Relaxed structures: K2TiBr4I2

In K2TiBr4I2, one Ti atom in 4 was replaced by Sc, Zr or Nb. All runs used one cell of 36 atoms, in which the atoms and the lattice relaxed.

K2TiBr4I2 (C2/m), relaxed in SG4 (VASP):
{"group": "C2/m", "cell": {"a": 13.112, "b": 7.421, "c": 7.622, "beta": 123.72}, "sites": [["Br", "8j", 0.0333, 0.237, 0.8051], ["I", "4i", 0.2473, 0, 0.3128], ["K", "4i", 0.2473, 0.5, 0.2135], ["Ti", "2a", 0, 0, 0]]}

Sc substituting for Ti in K2TiBr4I2 (C2/m), 1 in 4, relaxed in r2SCAN (our DFT code):
{"group": "C2/m", "cell": {"a": 15.414, "b": 15.03, "c": 13.335, "beta": 125.24}, "sites": [["Br", "8j", 0.1289, 0.3656, 0.5337], ["Br", "8j", 0.1298, 0.3825, 0.0334], ["Br", "8j", 0.1325, 0.1301, 0.5414], ["Br", "8j", 0.1353, 0.1228, 0.0303], ["I", "4i", 0.0877, 0.5, 0.2502], ["I", "4i", 0.1031, 0, 0.2646], ["I", "8j", 0.0846, 0.2479, 0.7494], ["K", "4i", 0.1424, 0, 0.769], ["K", "4i", 0.1509, 0.5, 0.7594], ["K", "8j", 0.1446, 0.2467, 0.246], ["Sc", "2a", 0, 0, 0], ["Ti", "2b", 0, 0.5, 0], ["Ti", "4h", 0, 0.2468, 0.5]]}

Sc substituting for Ti in K2TiBr4I2 (C2/m), 1 in 4, relaxed in PBEsol (our DFT code):
{"group": "C2/m", "cell": {"a": 15.168, "b": 14.773, "c": 12.999, "beta": 124.95}, "sites": [["Br", "8j", 0.1284, 0.3671, 0.5296], ["Br", "8j", 0.1297, 0.3812, 0.0311], ["Br", "8j", 0.1325, 0.1292, 0.5393], ["Br", "8j", 0.1354, 0.1237, 0.0286], ["I", "4i", 0.0905, 0.5, 0.2543], ["I", "4i", 0.1054, 0, 0.2684], ["I", "8j", 0.0884, 0.2482, 0.7537], ["K", "4i", 0.1428, 0, 0.7724], ["K", "4i", 0.1509, 0.5, 0.7602], ["K", "8j", 0.145, 0.2465, 0.2493], ["Sc", "2a", 0, 0, 0], ["Ti", "2b", 0, 0.5, 0], ["Ti", "4h", 0, 0.2472, 0.5]]}

Sc substituting for Ti in K2TiBr4I2 (C2/m), 1 in 4, relaxed in HSE06 (our DFT code):
{"group": "C2/m", "cell": {"a": 15.648, "b": 15.233, "c": 13.439, "beta": 125.02}, "sites": [["Br", "8j", 0.0869, 0.3691, 0.4556], ["Br", "8j", 0.0898, 0.1381, 0.4619], ["Br", "8j", 0.092, 0.3846, 0.9629], ["Br", "8j", 0.103, 0.1213, 0.9697], ["I", "4i", 0.1578, 0, 0.2614], ["I", "4i", 0.1623, 0.5, 0.2447], ["I", "8j", 0.1646, 0.2535, 0.7444], ["K", "4i", 0.1087, 0, 0.7605], ["K", "4i", 0.129, 0.5, 0.7685], ["K", "8j", 0.0995, 0.246, 0.2423], ["Sc", "2a", 0, 0, 0], ["Ti", "2b", 0, 0.5, 0], ["Ti", "4h", 0, 0.2553, 0.5]]}

Zr substituting for Ti in K2TiBr4I2 (C2/m), 1 in 4, relaxed in r2SCAN (our DFT code):
{"group": "C2/m", "cell": {"a": 15.399, "b": 15.002, "c": 13.322, "beta": 123.68}, "sites": [["Br", "8j", 0.0939, 0.3684, 0.4615], ["Br", "8j", 0.0947, 0.132, 0.4631], ["Br", "8j", 0.0962, 0.382, 0.9652], ["Br", "8j", 0.0994, 0.1232, 0.961], ["I", "4i", 0.1573, 0.5, 0.2459], ["I", "4i", 0.1643, 0, 0.2535], ["I", "8j", 0.1599, 0.2511, 0.744], ["K", "4i", 0.1051, 0.5, 0.7499], ["K", "4i", 0.1069, 0, 0.7454], ["K", "8j", 0.1048, 0.2515, 0.2492], ["Ti", "2b", 0, 0.5, 0], ["Ti", "4h", 0, 0.2505, 0.5], ["Zr", "2a", 0, 0, 0]]}

Zr substituting for Ti in K2TiBr4I2 (C2/m), 1 in 4, relaxed in PBEsol (our DFT code):
{"group": "C2/m", "cell": {"a": 15.197, "b": 14.75, "c": 13.113, "beta": 124.16}, "sites": [["Br", "8j", 0.0953, 0.3696, 0.4628], ["Br", "8j", 0.0965, 0.1308, 0.4651], ["Br", "8j", 0.0982, 0.3808, 0.9675], ["Br", "8j", 0.1013, 0.1243, 0.9629], ["I", "4i", 0.1579, 0.5, 0.2495], ["I", "4i", 0.1655, 0, 0.2574], ["I", "8j", 0.1611, 0.2512, 0.7475], ["K", "4i", 0.1078, 0.5, 0.7529], ["K", "4i", 0.1093, 0, 0.7472], ["K", "8j", 0.1065, 0.2515, 0.251], ["Ti", "2b", 0, 0.5, 0], ["Ti", "4h", 0, 0.2505, 0.5], ["Zr", "2a", 0, 0, 0]]}

Zr substituting for Ti in K2TiBr4I2 (C2/m), 1 in 4, relaxed in SG4 (VASP):
{"group": "C2/m", "cell": {"a": 15.433, "b": 14.914, "c": 13.156, "beta": 123.65}, "sites": [["Br", "8j", 0.0929, 0.3684, 0.4612], ["Br", "8j", 0.0938, 0.1321, 0.4629], ["Br", "8j", 0.0954, 0.3821, 0.9654], ["Br", "8j", 0.0987, 0.1231, 0.9612], ["I", "4i", 0.1555, 0.5, 0.2461], ["I", "4i", 0.1629, 0, 0.2541], ["I", "8j", 0.1585, 0.2511, 0.7442], ["K", "4i", 0.1069, 0.5, 0.7489], ["K", "4i", 0.1086, 0, 0.7438], ["K", "8j", 0.1062, 0.2515, 0.2474], ["Ti", "2b", 0, 0.5, 0], ["Ti", "4h", 0, 0.2506, 0.5], ["Zr", "2a", 0, 0, 0]]}

Zr substituting for Ti in K2TiBr4I2 (C2/m), 1 in 4, relaxed in HSE06 (our DFT code):
{"group": "C2/m", "cell": {"a": 15.713, "b": 15.177, "c": 13.387, "beta": 123.02}, "sites": [["Br", "8j", 0.0885, 0.3666, 0.457], ["Br", "8j", 0.0889, 0.134, 0.458], ["Br", "8j", 0.0906, 0.3839, 0.9605], ["Br", "8j", 0.0939, 0.1215, 0.9562], ["I", "4i", 0.1556, 0.5, 0.2396], ["I", "4i", 0.1628, 0, 0.2476], ["I", "8j", 0.1582, 0.251, 0.7376], ["K", "4i", 0.1054, 0.5, 0.7471], ["K", "4i", 0.1076, 0, 0.7433], ["K", "8j", 0.1053, 0.2516, 0.2467], ["Ti", "2b", 0, 0.5, 0], ["Ti", "4h", 0, 0.2505, 0.5], ["Zr", "2a", 0, 0, 0]]}

Nb substituting for Ti in K2TiBr4I2 (C2/m), 1 in 4, spin-polarized, relaxed in r2SCAN (our DFT code):
{"group": "C2/m", "cell": {"a": 15.248, "b": 14.966, "c": 13.335, "beta": 123.49}, "sites": [["Br", "8j", 0.097, 0.3818, 0.9651], ["Br", "8j", 0.097, 0.3687, 0.4651], ["Br", "8j", 0.098, 0.132, 0.4665], ["Br", "8j", 0.0991, 0.122, 0.9645], ["I", "4i", 0.1582, 0.5, 0.2449], ["I", "4i", 0.16, 0, 0.2488], ["I", "8j", 0.1575, 0.2503, 0.7447], ["K", "4i", 0.1024, 0, 0.745], ["K", "4i", 0.1041, 0.5, 0.7477], ["K", "8j", 0.1056, 0.2513, 0.2504], ["Nb", "2a", 0, 0, 0], ["Ti", "2b", 0, 0.5, 0], ["Ti", "4h", 0, 0.2504, 0.5]]}

Nb substituting for Ti in K2TiBr4I2 (C2/m), 1 in 4, spin-polarized, relaxed in PBEsol (our DFT code):
{"group": "C2/m", "cell": {"a": 15.01, "b": 14.7, "c": 13.119, "beta": 123.99}, "sites": [["Br", "8j", 0.0998, 0.3803, 0.968], ["Br", "8j", 0.1007, 0.3705, 0.4692], ["Br", "8j", 0.101, 0.1307, 0.4692], ["Br", "8j", 0.1011, 0.1222, 0.9664], ["I", "4i", 0.1582, 0.5, 0.2492], ["I", "4i", 0.1602, 0, 0.2507], ["I", "8j", 0.1578, 0.2506, 0.7491], ["K", "4i", 0.1025, 0.5, 0.7478], ["K", "4i", 0.1048, 0, 0.7427], ["K", "8j", 0.1096, 0.2536, 0.2554], ["Nb", "2a", 0, 0, 0], ["Ti", "2b", 0, 0.5, 0], ["Ti", "4h", 0, 0.2506, 0.5]]}

Nb substituting for Ti in K2TiBr4I2 (C2/m), 1 in 4, spin-polarized, relaxed in HSE06 (our DFT code):
{"group": "C2/m", "cell": {"a": 15.549, "b": 15.144, "c": 13.396, "beta": 122.78}, "sites": [["Br", "8j", 0.0916, 0.3668, 0.4603], ["Br", "8j", 0.0917, 0.3836, 0.9605], ["Br", "8j", 0.0922, 0.1339, 0.4613], ["Br", "8j", 0.0937, 0.1203, 0.9598], ["I", "4i", 0.1562, 0.5, 0.2387], ["I", "4i", 0.1585, 0, 0.2428], ["I", "8j", 0.156, 0.2504, 0.7384], ["K", "4i", 0.1034, 0, 0.743], ["K", "4i", 0.105, 0.5, 0.7454], ["K", "8j", 0.1056, 0.2511, 0.2472], ["Nb", "2a", 0, 0, 0], ["Ti", "2b", 0, 0.5, 0], ["Ti", "4h", 0, 0.2504, 0.5]]}
